Relaxed structures: W2S3Se

The amount of Cl in W2S3Se was varied, by putting it in place of one Se atom in cells of 36 and 24 atoms. In each cell the atoms and the lattice relaxed.

Cl substituting for Se in W2S3Se (P-6m2), 16.7% Cl, spin-polarized, relaxed in PBE+D3(BJ) (VASP):
{"group": "P31m", "cell": {"a": 5.495, "c": 24.597}, "sites": [["Cl", "1a", 0, 0, 0.3136], ["S", "1a", 0, 0, 0.183], ["S", "1a", 0, 0, 0.8181], ["S", "2b", "1/3", "2/3", 0.1816], ["S", "2b", "1/3", "2/3", 0.818], ["S", "3c", 0, 0.3329, 0.4358], ["S", "3c", 0, 0.3332, 0.0638], ["S", "3c", 0, 0.3334, 0.9362], ["S", "3c", 0, 0.3334, 0.5636], ["Se", "1a", 0, 0, 0.6841], ["Se", "2b", "1/3", "2/3", 0.3179], ["Se", "2b", "1/3", "2/3", 0.6841], ["W", "1a", 0, 0, 0.4998], ["W", "1a", 0, 0, 0], ["W", "2b", "1/3", "2/3", 0], ["W", "2b", "1/3", "2/3", 0.4997], ["W", "3c", 0, 0.3333, 0.7548], ["W", "3c", 0, 0.3379, 0.2454]]}

Cl substituting for Se in W2S3Se (P-6m2), 25% Cl, spin-polarized, relaxed in PBE+D3(BJ) (VASP):
24
Lattice="3.1715 0 0 -1.5857 2.7466 0 0 0 49.4039" pbc="T T T"
S 0 1.831 1.517
S 0 0 4.472
W 0 1.831 6.002
Cl 0 0 7.828
S 0 1.831 10.836
W 0 0 12.406
S 0 1.831 13.976
Se 0 0 16.94
W 0 1.831 18.677
S 0 0 20.235
S 0 1.831 23.145
W 0 0 24.714
S 0 1.831 26.282
S 0 0 29.201
W 0 1.831 30.759
Se 0 0 32.497
S 0 1.831 35.476
W 0 0 37.045
S 0 1.831 38.615
Se 0 0 41.586
W 0 1.831 43.324
S 0 0 44.881
S 0 1.831 47.783
W 0 0 49.351
